Relaxed structures: CuAl3

In CuAl3, every Cu atom was replaced by Ti or Ag. Each began in the structure of CuAl3, and the atoms and the lattice relaxed within its symmetry.

AgAl3 (I4/mmm), held on the lattice of CuAl3, relaxed in PBEsol (VASP):
{"group": "I4/mmm", "cell": {"a": 3.897, "c": 7.794}, "sites": [["Ag", "2b", 0, 0, 0.5], ["Al", "2a", 0, 0, 0], ["Al", "4d", 0, 0.5, 0.25]]}

AgAl3 (I4/mmm), held on the lattice of CuAl3, relaxed in PBE (GPAW):
{"group": "I4/mmm", "cell": {"a": 3.934, "c": 7.871}, "sites": [["Ag", "2b", 0, 0, 0.5], ["Al", "2a", 0, 0, 0], ["Al", "4d", 0, 0.5, 0.25]]}
